Cubic BaCaTiSnO6 from first principles

BaCaTiSnO6 was derived from Ba2TiSnO6 (Imm2; itself made from BaTiO3 by substitution) by replacing 50% of the Ba by Ca in an ordered pattern.

How was it computed?
The geometry is from HSE06 (our DFT code, 420 eV cutoff) under symmetry constraints. Values from r2SCAN (our DFT code), the machine-learned potential MACE-MPA-0 and MS2 (VASP) follow a separate relaxation.

Computing times, on virtual CPUs of a shared AMD EPYC server
Method | k-points | One run
HSE06 (our DFT code) | 6×6×6 | 43 s on 4 CPUs
r2SCAN (our DFT code) | 6×6×6 | 26 s on 1 CPU
MS2 (VASP) | 6×6×6 | not given
mBEEF (VASP) | 6×6×6 | not given
HISS (our DFT code) | 3×3×3 | 43 s on 1 CPU
HSE06+BSE (VASP) | 6×6×6 | not given
MACE-MPA-0 | n/a | under 1 s on 1 CPU
One run is the wall time to compute the 10-atom cell from scratch, at fixed geometry with those k-points, plus any analysis of its bands, orbitals and charges, which differs between methods. Semilocal runs correct the energies, forces and stresses of HISS (our DFT code) for a coarse k-mesh, and a single run's time leaves them out. The time of a method with +BSE in its name includes its semilocal bands and screening, but not the run whose gap it borrows.

A machine-learned potential finds that this structure, once disturbed, distorts and gains at least 25 meV per atom.

Where are the atoms?
The crystal is cubic (F-43m). Its primitive cell in extended XYZ format, in Å:
10
Lattice="-2.8223 3.9913 2.8223 2.8223 -3.9913 2.8223 2.8223 3.9913 -2.8223" pbc="T T T"
O 1.378 0 4.223
O 1.444 3.991 1.401
O 2.822 2.042 0.023
O 1.444 3.991 -1.355
O 1.378 0 1.467
O 0 1.949 2.845
Ti 0 0 2.845
Sn 2.822 0 0.023
Ca 0 5.987 0.023
Ba 0 1.996 0.023

Ti has 6 O at 1.95 Å; Sn has 6 O at 2.04 Å.

What does the calculation predict?
Method | Band gap (eV) | Formation energy (eV/atom) | Volume per atom (Å³)
HSE06 | 4.86 | −2.697 | 12.72
r2SCAN | 3.53 | −2.883 | 12.82
MACE-MPA-0 | n/a | −2.744 | 13.18
MS2 | 3.49 | −2.844 | 12.86

In HSE06 the gap is nearly direct. Local-orbital vdW-DF2 in the program SIESTA disagrees on the band gap, giving 2.25 eV. Excitons were added by the Bethe-Salpeter equation (HSE06+BSE, in VASP), on PBEsol bands moved rigidly to the gap of HSE06. In tests, such excitons' binding energies lay up to 35% above those of published calculations. The ions are held still. In a polar crystal their screening weakens the real binding, at times severalfold if it is well under 1 eV. The equation's k-mesh and limited bands can put its refractive index 5% off, or 10% near the absorption edge. HSE06's gap is often 1 to 3 eV too narrow in a wide-gap crystal, and about 1 eV in a thin film, which puts the excitons too low by as much, and an index up to 15% too high. In HSE06+BSE, the lowest direct exciton's binding energy is 0.81 eV and the mean refractive index at 589 nm is 2.23. The binding energy counts from the smallest direct gap, and that exciton is dark or weak.

What is known of its stability?
At 0 K, HSE06 finds it unstable, with imaginary vibration at the zone centre (down to 154i cm⁻¹).